Computed properties of ScSnO2 (R-3m)

ScSnO2 was modelled from InSnO2 (R-3m) by replacing In by Sc.

Method
r2SCAN: meta-GGA DFT (our DFT code), gave the structure
PBEsol: plane-wave DFT (our DFT code), relaxed for itself

Computing times, on virtual CPUs of a shared AMD EPYC server
Method | k-points | One run
r2SCAN (our DFT code) | 13×13×13 | 43 s on 1 CPU
PBEsol (our DFT code) | 13×13×13 | 26 s on 1 CPU
rSCAN (GPAW) | 13×13×13 | not given
HSE06 (our DFT code) | 11×11×11 | 40 s on 6 CPUs
HISS+SOC (our DFT code) | 11×11×11 | 88 s on 16 CPUs
One run is the wall time to compute the 4-atom cell from scratch, at fixed geometry with those k-points, plus any analysis of its bands, orbitals and charges, which differs between methods.

The plasma energy is the unscreened one, from the bands' slopes on the Fermi surface, which was sampled on a fine grid of its own, and not on the k-mesh. It is not the plasmon's energy, which is shifted by transitions between bands. Among metals that have been measured, Drude fits to optical data mostly come within 10% of such values for simple and noble metals. They are up to about 40% lower for transition metals and their compounds, and lower still for strongly correlated ones. The mean over directions is a root mean square, and can be far from the value in any one direction: here the values in the basal plane and along c differ by a factor of up to 6.8. In so anisotropic a metal, the value for the direction that conducts least is rough, and can be off twofold or more. The resistivity is only the part that phonons cause in a perfect, ordered crystal, by the Boltzmann equation with harmonic phonons and no thermal expansion. In tests, half of 74 compounds measured 1.1 to 2 times r2SCAN's value, or 1.2 to 2.1 times PBEsol's, in part from their defects. A quarter measured more, carbides often several times as much, and a few about a third less than was computed. Oxides are less sure: in IrO₂, both functionals give only about a quarter of a clean crystal's value. The mean over directions is the inverse of the mean conductivity, and is near a polycrystal's value.

Structure
data_ScSnO2
_symmetry_space_group_name_H-M 'R-3m'
_symmetry_Int_Tables_number 166
_cell_length_a 3.203
_cell_length_b 3.203
_cell_length_c 20.08
_cell_angle_alpha 90
_cell_angle_beta 90
_cell_angle_gamma 120
loop_
_atom_site_label
_atom_site_fract_x
_atom_site_fract_y
_atom_site_fract_z
O1 0 0 0.3855
Sc1 0 0 0
Sn1 0 0 0.5

Properties
Method | Formation energy (eV/atom) | Volume per atom (Å³) | Resistivity from phonons at 300 K (mean over directions), in μΩ cm | Drude plasma energy (mean over directions), in eV
r2SCAN | −2.650 | 14.87 | 11.92 | 6.04
PBEsol | −2.535 | 14.70 | 11.46 | 5.79

It has no band gap in r2SCAN, and the states at the Fermi level are mainly Sn p and Sn s. It has none in HSE06 or HISS+SOC either.

Stability
At 0 K, r2SCAN finds no imaginary vibration in a supercell of 500 atoms, though the machine-learned potential SevenNet-0 finds it unstable, with imaginary vibration at the zone centre (down to 48i cm⁻¹).